Relaxed structures: In3NSb2

In In3NSb2, every In atom was replaced by Al or Ga. Each began in the structure of In3NSb2, and the atoms and the lattice relaxed within its symmetry.

In3NSb2 (I-4m2), relaxed in TM (VASP):
{"group": "I-4m2", "cell": {"a": 4.252, "c": 17.782}, "sites": [["In", "2a", 0, 0, 0], ["In", "4e", 0, 0, 0.3005], ["N", "2c", 0, 0.5, 0.25], ["Sb", "4f", 0, 0.5, 0.5987]]}

In3NSb2 (I-4m2), relaxed in HSEsol (our DFT code):
{"group": "I-4m2", "cell": {"a": 4.225, "c": 17.67}, "sites": [["In", "2a", 0, 0, 0], ["In", "4e", 0, 0, 0.3021], ["N", "2c", 0, 0.5, 0.25], ["Sb", "4f", 0, 0.5, 0.5981]]}

In3NSb2 (I-4m2), relaxed in LDA (CP2K):
{"group": "I-4m2", "cell": {"a": 4.196, "c": 17.954}, "sites": [["In", "2a", 0, 0, 0], ["In", "4e", 0, 0, 0.3023], ["N", "2c", 0, 0.5, 0.25], ["Sb", "4f", 0, 0.5, 0.5975]]}

Al3NSb2 (I-4m2), relaxed in r2SCAN (our DFT code):
{"group": "I-4m2", "cell": {"a": 3.948, "c": 16.258}, "sites": [["Al", "2a", 0, 0, 0], ["Al", "4e", 0, 0, 0.2933], ["N", "2c", 0, 0.5, 0.25], ["Sb", "4f", 0, 0.5, 0.6021]]}

Al3NSb2 (I-4m2), relaxed in HSE06 (our DFT code):
{"group": "I-4m2", "cell": {"a": 3.948, "c": 16.126}, "sites": [["Al", "2a", 0, 0, 0], ["Al", "4e", 0, 0, 0.2924], ["N", "2c", 0, 0.5, 0.25], ["Sb", "4f", 0, 0.5, 0.6026]]}

Ga3NSb2 (I-4m2), relaxed in r2SCAN (our DFT code):
{"group": "I-4m2", "cell": {"a": 3.965, "c": 16.743}, "sites": [["Ga", "2a", 0, 0, 0], ["Ga", "4e", 0, 0, 0.3023], ["N", "2c", 0, 0.5, 0.25], ["Sb", "4f", 0, 0.5, 0.5975]]}

Ga3NSb2 (I-4m2), relaxed in TM (VASP):
{"group": "I-4m2", "cell": {"a": 3.93, "c": 16.764}, "sites": [["Ga", "2a", 0, 0, 0], ["Ga", "4e", 0, 0, 0.2996], ["N", "2c", 0, 0.5, 0.25], ["Sb", "4f", 0, 0.5, 0.5982]]}

Ga3NSb2 (I-4m2), relaxed in HSEsol (our DFT code):
{"group": "I-4m2", "cell": {"a": 3.932, "c": 16.504}, "sites": [["Ga", "2a", 0, 0, 0], ["Ga", "4e", 0, 0, 0.3016], ["N", "2c", 0, 0.5, 0.25], ["Sb", "4f", 0, 0.5, 0.5979]]}

Ga3NSb2 (I-4m2), relaxed in HSE06 (our DFT code):
{"group": "I-4m2", "cell": {"a": 3.971, "c": 16.678}, "sites": [["Ga", "2a", 0, 0, 0], ["Ga", "4e", 0, 0, 0.3021], ["N", "2c", 0, 0.5, 0.25], ["Sb", "4f", 0, 0.5, 0.5978]]}

Ga3NSb2 (I-4m2), relaxed in LDA (CP2K):
{"group": "I-4m2", "cell": {"a": 3.896, "c": 16.814}, "sites": [["Ga", "2a", 0, 0, 0], ["Ga", "4e", 0, 0, 0.3011], ["N", "2c", 0, 0.5, 0.25], ["Sb", "4f", 0, 0.5, 0.5973]]}

Ga3NSb2 (I-4m2), held on the lattice of In3NSb2, relaxed in r2SCAN (our DFT code):
{"group": "I-4m2", "cell": {"a": 4.267, "c": 17.995}, "sites": [["Ga", "2a", 0, 0, 0], ["Ga", "4e", 0, 0, 0.3064], ["N", "2c", 0, 0.5, 0.25], ["Sb", "4f", 0, 0.5, 0.5959]]}

Ga3NSb2 (I-4m2), held on the lattice of In3NSb2, relaxed in PBEsol (our DFT code):
{"group": "I-4m2", "cell": {"a": 4.217, "c": 18.154}, "sites": [["Ga", "2a", 0, 0, 0], ["Ga", "4e", 0, 0, 0.303], ["N", "2c", 0, 0.5, 0.25], ["Sb", "4f", 0, 0.5, 0.5957]]}

Ga3NSb2 (I-4m2), held on the lattice of In3NSb2, relaxed in HSE06 (our DFT code):
{"group": "I-4m2", "cell": {"a": 4.267, "c": 17.877}, "sites": [["Ga", "2a", 0, 0, 0], ["Ga", "4e", 0, 0, 0.3063], ["N", "2c", 0, 0.5, 0.25], ["Sb", "4f", 0, 0.5, 0.5962]]}
